Computed properties of V2TaNb2C5 (C2/m)

The starting structure is that of NbC (Fm-3m), with 2/5 of the Nb replaced by V and 1/5 of the Nb replaced by Ta in one ordered arrangement.

We optimised the atoms and lattice with plane-wave r2SCAN in our DFT code, keeping the symmetry. We then ran the hybrid HSE06 (our DFT code) on the result. For comparison we relaxed it with PBEsol (our DFT code) and the machine-learned potential PET-OMat-S.

Computing times, on virtual CPUs of a shared AMD EPYC server
Method | k-points | One run
r2SCAN (our DFT code) | 10×10×10 | 2.2 min on 1 CPU
r2SCAN (VASP) | 10×10×10 | not given
PBEsol (our DFT code) | 10×10×10 | 80 s on 1 CPU
r2SCAN+rVV10 (our DFT code) | 10×10×10 | 59 s on 2 CPUs
HSE06 (our DFT code) | 10×10×10 | 61 s on 12 CPUs
PET-OMat-S | n/a | under 1 s on 1 CPU
One run is the wall time to compute the 10-atom cell from scratch, at fixed geometry with those k-points, plus any analysis of its bands, orbitals and charges, which differs between methods.

The formation energy's elemental references include diamond-cubic C. HSE06 tends to make a metal's bands too wide and its moments too large, so a GGA is often nearer to measurement. The density of states is a broadened average over interpolated bands, and can be 20% or more from the value at the Fermi level itself.

Monoclinic, C2/m (No. 12), with a = 10.259 Å, b = 3.086 Å, c = 7.570 Å, β = 119.5°
C 2a (0, 0, 0), 4i (0.8019, 0, 0.191), 4i (0.5947, 0, 0.392)
V 4i (0.3881, 0, 0.097)
Nb 4i (0.1919, 0, 0.283)
Ta 2c (0, 0, 1/2)

Property | r2SCAN | HSE06 | PBEsol | PET-OMat-S
Formation energy (eV/atom) | −0.630 | n/a | −0.563 | −0.491
Volume per atom (Å³) | 10.43 | n/a | 10.20 | 10.54
Bulk modulus (GPa) | n/a | n/a | 305 | 271
Density of states at E_F (states/eV per atom) | 0.34 | 0.24 | 0.38 | n/a
Shear modulus (GPa) | n/a | n/a | 211 | 174
Debye temperature from elasticity (K) | n/a | n/a | 752 | 687
Highest phonon at Γ (cm⁻¹) | n/a | n/a | 752 | 743

It has no band gap in r2SCAN. It has none in HSE06 either.

At 0 K, PBEsol finds no imaginary vibration at the zone centre.